Relaxed structures: AgCuPdSn

In AgCuPdSn, every Pd atom was replaced by Co, Ni or Au. Each began in the structure of AgCuPdSn, and the atoms and the lattice relaxed within its symmetry.

AgCuPdSn (Pmmm), unstable to distortion according to a learned potential, relaxed in PBEsol (VASP):
{"group": "Pmmm", "cell": {"a": 3.761, "b": 4.036, "c": 4.178}, "sites": [["Ag", "1g", 0, 0.5, 0.5], ["Cu", "1d", 0.5, 0, 0.5], ["Pd", "1f", 0.5, 0.5, 0], ["Sn", "1a", 0, 0, 0]]}

AgCuPdSn (Pmmm), unstable to distortion according to a learned potential, relaxed in rVV10 (our DFT code):
{"group": "Pmmm", "cell": {"a": 3.807, "b": 4.175, "c": 4.31}, "sites": [["Ag", "1g", 0, 0.5, 0.5], ["Cu", "1d", 0.5, 0, 0.5], ["Pd", "1f", 0.5, 0.5, 0], ["Sn", "1a", 0, 0, 0]]}

AgCuPdSn (Pmmm), unstable to distortion according to a learned potential, relaxed in SG4 (VASP):
{"group": "Pmmm", "cell": {"a": 3.762, "b": 4.034, "c": 4.174}, "sites": [["Ag", "1g", 0, 0.5, 0.5], ["Cu", "1d", 0.5, 0, 0.5], ["Pd", "1f", 0.5, 0.5, 0], ["Sn", "1a", 0, 0, 0]]}

AgCuPdSn (Pmmm), unstable to distortion according to a learned potential, relaxed in r2SCAN+rVV10 (our DFT code):
{"group": "Pmmm", "cell": {"a": 3.746, "b": 4.058, "c": 4.205}, "sites": [["Ag", "1g", 0, 0.5, 0.5], ["Cu", "1d", 0.5, 0, 0.5], ["Pd", "1f", 0.5, 0.5, 0], ["Sn", "1a", 0, 0, 0]]}

AgCuCoSn (Pmmm), unstable to distortion according to a learned potential, relaxed in PBEsol (VASP):
{"group": "Pmmm", "cell": {"a": 3.491, "b": 3.942, "c": 4.212}, "sites": [["Ag", "1g", 0, 0.5, 0.5], ["Co", "1f", 0.5, 0.5, 0], ["Cu", "1d", 0.5, 0, 0.5], ["Sn", "1a", 0, 0, 0]]}

AgCuCoSn (Pmmm), unstable to distortion according to a learned potential, relaxed in rVV10 (our DFT code):
{"group": "Pmmm", "cell": {"a": 3.552, "b": 4.044, "c": 4.336}, "sites": [["Ag", "1g", 0, 0.5, 0.5], ["Co", "1f", 0.5, 0.5, 0], ["Cu", "1d", 0.5, 0, 0.5], ["Sn", "1a", 0, 0, 0]]}

AgCuCoSn (Pmmm), unstable to distortion according to a learned potential, relaxed in r2SCAN+rVV10 (our DFT code):
{"group": "Pmmm", "cell": {"a": 3.493, "b": 3.945, "c": 4.226}, "sites": [["Ag", "1g", 0, 0.5, 0.5], ["Co", "1f", 0.5, 0.5, 0], ["Cu", "1d", 0.5, 0, 0.5], ["Sn", "1a", 0, 0, 0]]}

AgCuNiSn (Pmmm), unstable to distortion according to a learned potential, relaxed in PBEsol (VASP):
{"group": "Pmmm", "cell": {"a": 3.472, "b": 4.012, "c": 4.215}, "sites": [["Ag", "1g", 0, 0.5, 0.5], ["Cu", "1d", 0.5, 0, 0.5], ["Ni", "1f", 0.5, 0.5, 0], ["Sn", "1a", 0, 0, 0]]}

AgCuNiSn (Pmmm), unstable to distortion according to a learned potential, relaxed in rVV10 (our DFT code):
{"group": "Pmmm", "cell": {"a": 3.531, "b": 4.12, "c": 4.343}, "sites": [["Ag", "1g", 0, 0.5, 0.5], ["Cu", "1d", 0.5, 0, 0.5], ["Ni", "1f", 0.5, 0.5, 0], ["Sn", "1a", 0, 0, 0]]}

AgCuNiSn (Pmmm), unstable to distortion according to a learned potential, relaxed in r2SCAN+rVV10 (our DFT code):
{"group": "Pmmm", "cell": {"a": 3.453, "b": 4.026, "c": 4.241}, "sites": [["Ag", "1g", 0, 0.5, 0.5], ["Cu", "1d", 0.5, 0, 0.5], ["Ni", "1f", 0.5, 0.5, 0], ["Sn", "1a", 0, 0, 0]]}

AgCuAuSn (Pmmm), unstable to distortion according to a learned potential, relaxed in PBEsol (VASP):
{"group": "Pmmm", "cell": {"a": 4.043, "b": 4.054, "c": 4.124}, "sites": [["Ag", "1g", 0, 0.5, 0.5], ["Au", "1d", 0.5, 0, 0.5], ["Cu", "1f", 0.5, 0.5, 0], ["Sn", "1a", 0, 0, 0]]}

AgCuAuSn (Pmmm), unstable to distortion according to a learned potential, relaxed in rVV10 (our DFT code):
{"group": "Pmmm", "cell": {"a": 4.155, "b": 4.173, "c": 4.245}, "sites": [["Ag", "1g", 0, 0.5, 0.5], ["Au", "1d", 0.5, 0, 0.5], ["Cu", "1f", 0.5, 0.5, 0], ["Sn", "1a", 0, 0, 0]]}

AgCuAuSn (Pmmm), unstable to distortion according to a learned potential, relaxed in SG4 (VASP):
{"group": "Pmmm", "cell": {"a": 4.038, "b": 4.053, "c": 4.118}, "sites": [["Ag", "1g", 0, 0.5, 0.5], ["Au", "1d", 0.5, 0, 0.5], ["Cu", "1f", 0.5, 0.5, 0], ["Sn", "1a", 0, 0, 0]]}

AgCuAuSn (Pmmm), unstable to distortion according to a learned potential, relaxed in r2SCAN+rVV10 (our DFT code):
{"group": "Pmmm", "cell": {"a": 4.039, "b": 4.082, "c": 4.138}, "sites": [["Ag", "1g", 0, 0.5, 0.5], ["Au", "1d", 0.5, 0, 0.5], ["Cu", "1f", 0.5, 0.5, 0], ["Sn", "1a", 0, 0, 0]]}

AgCuNiSn (Pmmm), held on the lattice of AgCuPdSn, spin-polarized, relaxed in r2SCAN (our DFT code):
{"group": "Pmmm", "cell": {"a": 3.749, "b": 4.085, "c": 4.239}, "sites": [["Ag", "1g", 0, 0.5, 0.5], ["Cu", "1d", 0.5, 0, 0.5], ["Ni", "1f", 0.5, 0.5, 0], ["Sn", "1a", 0, 0, 0]]}

AgCuNiSn (Pmmm), held on the lattice of AgCuPdSn, spin-polarized, relaxed in PBEsol (VASP):
{"group": "Pmmm", "cell": {"a": 3.761, "b": 4.036, "c": 4.178}, "sites": [["Ag", "1g", 0, 0.5, 0.5], ["Cu", "1d", 0.5, 0, 0.5], ["Ni", "1f", 0.5, 0.5, 0], ["Sn", "1a", 0, 0, 0]]}

AgCuNiSn (Pmmm), held on the lattice of AgCuPdSn, spin-polarized, relaxed in rVV10 (our DFT code):
{"group": "Pmmm", "cell": {"a": 3.807, "b": 4.175, "c": 4.31}, "sites": [["Ag", "1g", 0, 0.5, 0.5], ["Cu", "1d", 0.5, 0, 0.5], ["Ni", "1f", 0.5, 0.5, 0], ["Sn", "1a", 0, 0, 0]]}

AgCuNiSn (Pmmm), held on the lattice of AgCuPdSn, spin-polarized, relaxed in r2SCAN+rVV10 (our DFT code):
{"group": "Pmmm", "cell": {"a": 3.747, "b": 4.057, "c": 4.204}, "sites": [["Ag", "1g", 0, 0.5, 0.5], ["Cu", "1d", 0.5, 0, 0.5], ["Ni", "1f", 0.5, 0.5, 0], ["Sn", "1a", 0, 0, 0]]}
